Relaxed structures: CoCu3Al5

Hydrostatic pressure was applied to CoCu3Al5. The atoms and the lattice relaxed at each pressure.

CoCu3Al5 (P2/m), spin-polarized, unstable to distortion according to a learned potential, relaxed in r2SCAN (VASP) (doubtful):
{"group": "P2/m", "cell": {"a": 4.981, "b": 4.114, "c": 6.793, "beta": 92.84}, "sites": [["Al", "1d", 0.5, 0, 0], ["Al", "2m", 0.2103, 0, 0.6509], ["Al", "2n", 0.1035, 0.5, 0.2083], ["Co", "1h", 0.5, 0.5, 0.5], ["Cu", "1a", 0, 0, 0], ["Cu", "2m", 0.3021, 0, 0.3113]]}

CoCu3Al5 (P2/m), at 2 GPa, spin-polarized, relaxed in PBEsol (VASP):
{"group": "P2/m", "cell": {"a": 4.931, "b": 4.02, "c": 6.76, "beta": 92.11}, "sites": [["Al", "1d", 0.5, 0, 0], ["Al", "2m", 0.2241, 0, 0.6471], ["Al", "2n", 0.0931, 0.5, 0.2161], ["Co", "1h", 0.5, 0.5, 0.5], ["Cu", "1a", 0, 0, 0], ["Cu", "2m", 0.2956, 0, 0.3087]]}

CoCu3Al5 (P2/m), at 4 GPa, spin-polarized, relaxed in PBEsol (VASP):
{"group": "P2/m", "cell": {"a": 4.903, "b": 3.996, "c": 6.725, "beta": 92.05}, "sites": [["Al", "1d", 0.5, 0, 0], ["Al", "2m", 0.2236, 0, 0.6472], ["Al", "2n", 0.0924, 0.5, 0.2157], ["Co", "1h", 0.5, 0.5, 0.5], ["Cu", "1a", 0, 0, 0], ["Cu", "2m", 0.2959, 0, 0.3089]]}

CoCu3Al5 (P2/m), at 6 GPa, spin-polarized, relaxed in PBEsol (VASP):
{"group": "P2/m", "cell": {"a": 4.877, "b": 3.973, "c": 6.692, "beta": 92.01}, "sites": [["Al", "1d", 0.5, 0, 0], ["Al", "2m", 0.2233, 0, 0.6472], ["Al", "2n", 0.0914, 0.5, 0.2155], ["Co", "1h", 0.5, 0.5, 0.5], ["Cu", "1a", 0, 0, 0], ["Cu", "2m", 0.296, 0, 0.309]]}

CoCu3Al5 (P2/m), at 6 GPa, spin-polarized, relaxed in r2SCAN (VASP) (doubtful):
{"group": "P2/m", "cell": {"a": 4.895, "b": 4.033, "c": 6.687, "beta": 92.7}, "sites": [["Al", "1d", 0.5, 0, 0], ["Al", "2m", 0.2097, 0, 0.6513], ["Al", "2n", 0.1015, 0.5, 0.2077], ["Co", "1h", 0.5, 0.5, 0.5], ["Cu", "1a", 0, 0, 0], ["Cu", "2m", 0.3032, 0, 0.3122]]}
